Relaxed structures: Sc2IrAg

Films of Sc2IrAg with (110) faces were cut to different thicknesses. Each has the bulk's composition, and bare surfaces. The in-plane lattice was held at the bulk's, and all atoms relaxed.

Sc2IrAg (Fm-3m), relaxed in r2SCAN:
{"group": "Fm-3m", "cell": {"a": 6.599}, "sites": [["Ag", "4b", 0, 0, 0.5], ["Ir", "4a", 0, 0, 0], ["Sc", "8c", 0.25, 0.25, 0.25]]}

Sc2IrAg (Fm-3m), relaxed in PBEsol:
{"group": "Fm-3m", "cell": {"a": 6.546}, "sites": [["Ag", "4b", 0, 0, 0.5], ["Ir", "4a", 0, 0, 0], ["Sc", "8c", 0.25, 0.25, 0.25]]}

The (110) surface of Sc2IrAg (Fm-3m), 4.6 Å film, relaxed in r2SCAN:
8
Lattice="4.6664 0 0 0 6.5992 0 0 0 15.3145" pbc="T T F"
Ag 2.333 0 6.433
Sc 0 1.742 6.476
Sc 0 4.858 6.476
Ir 2.333 3.3 6.934
Ir 0 0 8.381
Sc 2.333 1.558 8.838
Sc 2.333 5.041 8.838
Ag 0 3.3 8.882

The (110) surface of Sc2IrAg (Fm-3m), 4.6 Å film, relaxed in PBEsol:
8
Lattice="4.6288 0 0 0 6.5462 0 0 0 15.3145" pbc="T T F"
Ag 2.314 0 6.47
Sc 0 1.725 6.472
Sc 0 4.821 6.472
Ir 2.314 3.273 6.933
Ir 0 0 8.381
Sc 2.314 1.548 8.842
Ag 0 3.273 8.845
Sc 2.314 4.998 8.842

The (110) surface of Sc2IrAg (Fm-3m), 6.9 Å film, relaxed in r2SCAN:
12
Lattice="4.6664 0 0 0 6.5992 0 0 0 17.6291" pbc="T T F"
Ag 2.333 0 6.483
Sc 0 1.715 6.471
Sc 0 4.884 6.471
Ir 2.333 3.3 6.748
Ir 0 0 8.815
Sc 2.333 1.643 8.815
Ag 0 3.3 8.815
Sc 2.333 4.957 8.815
Ir 2.333 3.3 10.881
Ag 2.333 0 11.146
Sc 0 1.715 11.158
Sc 0 4.884 11.158

The (110) surface of Sc2IrAg (Fm-3m), 6.9 Å film, relaxed in PBEsol:
12
Lattice="4.6288 0 0 0 6.5462 0 0 0 17.6291" pbc="T T F"
Ag 2.314 0 6.513
Sc 0 1.702 6.486
Sc 0 4.844 6.486
Ir 2.314 3.273 6.76
Ir 0 0 8.815
Sc 2.314 1.629 8.815
Ag 0 3.273 8.815
Sc 2.314 4.918 8.815
Ir 2.314 3.273 10.869
Ag 2.314 0 11.116
Sc 0 1.702 11.143
Sc 0 4.844 11.143

The (110) surface of Sc2IrAg (Fm-3m), 9.3 Å film, relaxed in r2SCAN:
16
Lattice="4.6664 0 0 0 6.5992 0 0 0 19.9436" pbc="T T F"
Sc 0 1.72 6.446
Sc 0 4.879 6.446
Ag 2.333 0 6.49
Ir 2.333 3.3 6.779
Ir 0 0 8.703
Sc 2.333 1.647 8.807
Ag 0 3.3 8.82
Sc 2.333 4.952 8.807
Ag 2.333 0 11.124
Sc 0 1.652 11.137
Sc 0 4.947 11.137
Ir 2.333 3.3 11.24
Ir 0 0 13.165
Sc 2.333 1.579 13.497
Ag 0 3.3 13.453
Sc 2.333 5.02 13.497

The (110) surface of Sc2IrAg (Fm-3m), 9.3 Å film, relaxed in PBEsol:
16
Lattice="4.6288 0 0 0 6.5462 0 0 0 19.9436" pbc="T T F"
Ag 2.314 0 6.537
Sc 0 1.705 6.468
Sc 0 4.841 6.468
Ir 2.314 3.273 6.802
Ir 0 0 8.716
Sc 2.314 1.634 8.823
Ag 0 3.273 8.817
Sc 2.314 4.912 8.823
Ag 2.314 0 11.126
Sc 0 1.639 11.12
Sc 0 4.907 11.12
Ir 2.314 3.273 11.228
Ir 0 0 13.142
Ag 0 3.273 13.407
Sc 2.314 1.568 13.476
Sc 2.314 4.978 13.476
